Cubic Sr3Co4Ga4 from first principles

The starting structure is that of Eu3Ni4Ga4 (I-43m), with Ni replaced by Co, and Eu replaced by Sr.

VASP relaxed the atoms and the lattice in PBE, with PBE PAW potentials (Co, Ga_d, Sr_sv), a 520 eV cutoff, Gaussian smearing of 0.1 eV and 5×5×5 k-points along the computed cell's own vectors. The spins are collinear and spin–orbit coupling is left out, so no moment has an orbital part. An atom's moment is the part within a sphere round it, so the atoms' moments needn't add up to the cell's. In a test, a search of spin orders like the one below ended with antiparallel spins for three in four known antiferromagnets, and with parallel ones for seven in eight ferromagnets.

Computing times, on virtual CPUs of a shared server
Method | k-points | Work | Runs | Total CPU time
PBE (VASP) | 5×5×5 | 1 cell of 11 atoms, relaxed | 6 | 5.2 h
A total includes any relaxation, mostly from another method's geometry, and further runs for band edges, spin states, other properties or references, whose cells and meshes can differ.

The PBE formation energy is against the pure elements, each relaxed by the same method, and has no fitted corrections. In a test on known compounds, such values lay typically 0.05 eV per atom from measured enthalpies, and over 0.18 in one case of ten. It doesn't show whether the crystal is stable against other compounds.

Property | Method and value
Net spin moment of the 11-atom cell | PBE gives 1.62 μB
Formation energy | PBE gives −0.249 eV/atom
Volume | PBE gives 19.69 Å³ per atom

In PBE the state given has parallel spins, and no gap or one of under 0.1 eV. Its spins started with sizes of 2.5 μB on Co. The crystal was first relaxed from a start with parallel spins, and two other patterns of signs were then tried at that geometry. The first state is the one given. The nearest other had no atom with a moment of 0.1 μB or more, with a net moment of 0.00 μB for this cell, and lay 2 meV per atom of Co above it. So small a difference leaves the true order open. The relaxation kept the symmetry of the atoms and their starting spins. Any distortions of under 0.02 Å were then averaged out.

The crystal is cubic, I-43m (No. 217), with a = 7.566 Å. These and the sites are of the conventional cell, and the computed one has 11 atoms.

Element | Site | Position | Spin moment in PBE (μB)
Co | 8c | 0.1142, 0.1142, 0.8858 | 0.44
Ga | 8c | 0.1992, 0.1992, 0.1992 | −0.02
Sr | 6b | 0, 0, 1/2 | −0.01